Computed properties of YNi4Ga2Al (R-3m)

The starting structure is a calculated one from the Alexandria database (agm004792464).

How was it computed?
The geometry is from PBEsol (our DFT code, 420 eV cutoff) under symmetry constraints. Values from the hybrid HSE06 (our DFT code), the machine-learned potential SevenNet-0 and the hybrid HISS (our DFT code) follow a separate relaxation.

Computing times, on virtual CPUs of a shared AMD EPYC server
Method | k-points | One run
PBEsol (our DFT code) | 10×10×10 | 59 s on 1 CPU
r2SCAN (VASP) | 10×10×10 | not given
MS-PBEl (VASP) | 10×10×10 | not given
HISS (our DFT code) | 8×8×8 | 41 s on 8 CPUs
HSE06 (our DFT code) | 8×8×8 | 60 s on 8 CPUs
SevenNet-0 | n/a | under 1 s on 1 CPU
One run is the wall time to compute the 8-atom cell from scratch, at fixed geometry with those k-points, plus any analysis of its bands, orbitals and charges, which differs between methods.

The properties listed below are for a state with no moment on Ni. HSE06 tends to make a metal's bands too wide and its moments too large, so a GGA is often nearer to measurement. HISS tends to make a metal's bands too wide and its moments too large, so a GGA is often nearer to measurement. HISS is a doubly range-separated hybrid on PBE, with exact exchange only at middle range. The density of states is a broadened average over interpolated bands, and can be 20% or more from the value at the Fermi level itself.

What does the calculation predict?
Property | Method and value
Formation energy (eV/atom) | PBEsol gives −0.528, HSE06 gives −0.557, SevenNet-0 gives −0.527
Volume per atom (Å³) | PBEsol gives 13.98, HSE06 gives 14.29, SevenNet-0 gives 14.56, HISS gives 14.12
Bulk modulus (GPa) | SevenNet-0 gives 114
Density of states at E_F (states/eV per atom) | PBEsol gives 0.48, HSE06 gives 0.31, HISS gives 0.29
Highest phonon at Γ (cm⁻¹) | PBEsol gives 404, SevenNet-0 gives 362

It has no band gap in PBEsol. It has none in HISS or HSE06 either.

What is known of its stability?
At 0 K, PBEsol finds no imaginary vibration at the zone centre.

Where are the atoms?
The crystal is trigonal (R-3m). Its primitive cell in extended XYZ format, in Å:
8
Lattice="-4.0172 0 0 2.0086 -3.479 0 2.0086 1.1597 8.002" pbc="T T T"
Al 2.009 -1.16 4.001
Ni 0 0 3.19
Ni 0 -2.319 4.812
Ni -2.009 -1.16 1.702
Ni 2.009 -1.16 6.3
Ga 0 0 5.815
Ga 0 -2.319 2.187
Y 0 0 0